C18H10F2N2Se4 (P-1)

C18H10F2N2Se4 was built from C18H10F2N2O4 (P-1) by replacing O by Se.

We optimised the atoms and lattice with plane-wave r2SCAN+D3(BJ) in our DFT code, keeping the symmetry.

Computing times, on virtual CPUs of a shared AMD EPYC server
Method | k-points | One run
r2SCAN+D3(BJ) (our DFT code) | 9×4×3 | 3.5 min on 2 CPUs
r2SCAN+D3(BJ) (VASP) | 9×4×3 | not given
r2SCAN (our DFT code) | 9×4×3 | 95 s on 2 CPUs
r2SCAN-L (VASP) | 9×4×3 | not given
HSE06+D3(BJ) (VASP) | 10×4×4 | not given
One run is the wall time to compute the 36-atom cell from scratch, at fixed geometry with those k-points, plus any analysis of its bands, orbitals and charges, which differs between methods. HSE06+D3(BJ) (VASP) takes its exact exchange from every second k-point along each axis.

An atom moved by 1.2 Å as the cell relaxed, so its bonds may not be those that it was built with. The cell's proportions changed by 42% as it relaxed. The formation energy's elemental references include diamond-cubic C. The density of states is a broadened average over interpolated bands, and can be 20% or more from the value at the Fermi level itself. A review of the runs doubts the band gap from HSE06+D3(BJ) (VASP), as the k-mesh, or the interpolation on it, may be too coarse.

Property | r2SCAN+D3(BJ)
Formation energy (eV/atom) | −0.070
Volume per atom (Å³) | 11.32
Density of states within 0.4 eV of E_F (states/eV per atom) | 0.09

It has no band gap in r2SCAN+D3(BJ), and the states at the Fermi level are mainly C p, N p and Se p. It has none in HSE06+D3(BJ) either.

data_C18H10F2N2Se4
_symmetry_space_group_name_H-M 'P-1'
_symmetry_Int_Tables_number 2
_cell_length_a 4.355
_cell_length_b 7.536
_cell_length_c 12.915
_cell_angle_alpha 88.63
_cell_angle_beta 80.54
_cell_angle_gamma 77.03
loop_
_atom_site_label
_atom_site_fract_x
_atom_site_fract_y
_atom_site_fract_z
H1 0.1812 0.1658 0.9236
H2 0.3392 0.04 0.0913
H3 0.0043 0.1574 0.2605
H4 0.5197 0.4044 0.2617
H5 0.1925 0.6165 0.163
C1 0.2194 0.0885 0.4476
C2 0.0247 0.1703 0.5382
C3 0.795 0.0801 0.5913
C4 0.5852 0.4273 0.0948
C5 0.2279 0.6417 0.0016
C6 0.0419 0.219 0.9982
C7 0.1277 0.148 0.0923
C8 0.9415 0.2143 0.1872
C9 0.6707 0.3534 0.1886
N1 0.3203 0.5665 0.0931
Se1 0.1229 0.3778 0.5955
Se2 0.481 0.1891 0.7049
F1 0.4354 0.1746 0.3962